Orthorhombic SnZrS3 from first principles

This crystal was modelled from PbZrS3 (Amm2; itself made from PbZrO3 by substitution) by replacing Pb by Sn.

How was it computed?
Structure relaxed by PBE in the program VASP. Also run on that structure: G0W0@PBE (ABINIT). Relaxed separately: the machine-learned potential PET-OMAD-S.

Computing times, on virtual CPUs of a shared server
Method | k-points | One run
PBE (VASP) | 5×5×5 | not given
LAK (VASP) | 5×5×5 | not given
HSE06@PBE (GPAW) | 3×3×3 | 41 s on 2 CPUs
G0W0@PBE (ABINIT) | 2×2×2 | not given
PET-OMAD-S | n/a | under 1 s on 1 CPU
One run is the wall time to compute the 5-atom cell from scratch, at fixed geometry with those k-points, plus any analysis of its bands, orbitals and charges, which differs between methods.

A machine-learned potential finds that this structure, once disturbed, distorts and gains at least 84 meV per atom. The G0W0@PBE gap is rough, as its k-mesh is coarse. The formation energy's elemental references include the S8 molecule. In PBE, the conduction edge lies off the points of symmetry and was only roughly located, which at times puts the electron mass 10% or more off. A review of the runs doubts the band gap from G0W0@PBE (ABINIT), as the k-mesh, or the interpolation on it, may be too coarse.

Where are the atoms?
data_SnZrS3
_symmetry_space_group_name_H-M 'Amm2'
_symmetry_Int_Tables_number 38
_cell_length_a 4.999
_cell_length_b 7.014
_cell_length_c 7.47
_cell_angle_alpha 90
_cell_angle_beta 90
_cell_angle_gamma 90
loop_
_atom_site_label
_atom_site_fract_x
_atom_site_fract_y
_atom_site_fract_z
S1 0.5 0.2692 0.3116
S2 0 0 0.559
Zr1 0.5 0 0.5197
Sn1 0 0 0.9052

What does the calculation predict?
Property | Method and value
Band gap (eV) | PBE gives 0.70, G0W0@PBE gives 1.42
Formation energy (eV/atom) | PBE gives −0.954, PET-OMAD-S gives −0.987
Volume per atom (Å³) | PBE gives 26.19, PET-OMAD-S gives 25.07
Harmonic-mean electron mass (m_e) | PBE gives 0.847

In PBE the gap is indirect; the valence edge is mainly S p; the conduction edge is mainly Zr d.

What has been measured?
A sample of this composition has been made, with a cell that fits Pnma (quoted by Paar et al., 2000).

What is known of its stability?
At 0 K, PET-OMAD-S finds it unstable, with imaginary vibration at the zone centre (down to 86i cm⁻¹).